Relaxed structures: MgAg2Cu

In MgAg2Cu, a fraction x of the Ag atoms was replaced by Cd. Every composition used one cell of 8 atoms with 4 of these sites, and the atoms and the lattice relaxed.

MgAg2Cu (Fmmm), relaxed in r2SCAN:
{"group": "Fmmm", "cell": {"a": 5.724, "b": 5.753, "c": 7.76}, "sites": [["Ag", "8f", 0.25, 0.25, 0.25], ["Cu", "4b", 0, 0, 0.5], ["Mg", "4a", 0, 0, 0]]}

MgAg2Cu (Fmmm), relaxed in PBEsol:
{"group": "Fmmm", "cell": {"a": 5.679, "b": 5.703, "c": 7.714}, "sites": [["Ag", "8f", 0.25, 0.25, 0.25], ["Cu", "4b", 0, 0, 0.5], ["Mg", "4a", 0, 0, 0]]}

MgAg2Cu (Fmmm), relaxed in HSE06:
{"group": "Fmmm", "cell": {"a": 5.814, "b": 5.821, "c": 7.783}, "sites": [["Ag", "8f", 0.25, 0.25, 0.25], ["Cu", "4b", 0, 0, 0.5], ["Mg", "4a", 0, 0, 0]]}

Mg2CdAg3Cu2 (C222), relaxed in PBEsol:
{"group": "C222", "cell": {"a": 5.711, "b": 7.896, "c": 5.694}, "sites": [["Ag", "2b", 0, 0.5, 0], ["Ag", "2c", 0, 0.5, 0.5], ["Ag", "2d", 0, 0, 0.5], ["Cd", "2a", 0, 0, 0], ["Cu", "4k", 0.25, 0.25, 0.2449], ["Mg", "4k", 0.25, 0.25, 0.7362]]}

Mg2CdAg3Cu2 (C222), relaxed in HSE06:
{"group": "C222", "cell": {"a": 5.773, "b": 8.077, "c": 5.806}, "sites": [["Ag", "2b", 0, 0.5, 0], ["Ag", "2c", 0, 0.5, 0.5], ["Ag", "2d", 0, 0, 0.5], ["Cd", "2a", 0, 0, 0], ["Cu", "4k", 0.25, 0.25, 0.2436], ["Mg", "4k", 0.25, 0.25, 0.7343]]}

MgCdAgCu (F222), relaxed in r2SCAN:
{"group": "F222", "cell": {"a": 5.701, "b": 5.704, "c": 8.295}, "sites": [["Ag", "4c", 0.25, 0.25, 0.25], ["Cd", "4d", 0.25, 0.25, 0.75], ["Cu", "4b", 0, 0, 0.5], ["Mg", "4a", 0, 0, 0]]}

MgCdAgCu (F222), relaxed in PBEsol:
{"group": "F222", "cell": {"a": 5.673, "b": 5.679, "c": 8.182}, "sites": [["Ag", "4c", 0.25, 0.25, 0.25], ["Cd", "4d", 0.25, 0.25, 0.75], ["Cu", "4b", 0, 0, 0.5], ["Mg", "4a", 0, 0, 0]]}

Mg2Cd3AgCu2 (C222), relaxed in PBEsol:
{"group": "C222", "cell": {"a": 5.814, "b": 8.026, "c": 5.807}, "sites": [["Ag", "2d", 0, 0, 0.5], ["Cd", "2a", 0, 0, 0], ["Cd", "2b", 0, 0.5, 0], ["Cd", "2c", 0, 0.5, 0.5], ["Cu", "4k", 0.25, 0.25, 0.2464], ["Mg", "4k", 0.25, 0.25, 0.7364]]}

Mg2Cd3AgCu2 (C222), relaxed in HSE06:
{"group": "C222", "cell": {"a": 5.917, "b": 8.161, "c": 5.921}, "sites": [["Ag", "2d", 0, 0, 0.5], ["Cd", "2a", 0, 0, 0], ["Cd", "2b", 0, 0.5, 0], ["Cd", "2c", 0, 0.5, 0.5], ["Cu", "4k", 0.25, 0.25, 0.2462], ["Mg", "4k", 0.25, 0.25, 0.7355]]}

MgCd2Cu (Fmmm), relaxed in r2SCAN:
{"group": "Fmmm", "cell": {"a": 6.012, "b": 6.065, "c": 7.842}, "sites": [["Cd", "8f", 0.25, 0.25, 0.25], ["Cu", "4b", 0, 0, 0.5], ["Mg", "4a", 0, 0, 0]]}

MgCd2Cu (Fmmm), relaxed in PBEsol:
{"group": "Fmmm", "cell": {"a": 5.955, "b": 6.004, "c": 7.825}, "sites": [["Cd", "8f", 0.25, 0.25, 0.25], ["Cu", "4b", 0, 0, 0.5], ["Mg", "4a", 0, 0, 0]]}

MgCd2Cu (Fmmm), relaxed in HSE06:
{"group": "Fmmm", "cell": {"a": 6.106, "b": 6.159, "c": 7.845}, "sites": [["Cd", "8f", 0.25, 0.25, 0.25], ["Cu", "4b", 0, 0, 0.5], ["Mg", "4a", 0, 0, 0]]}
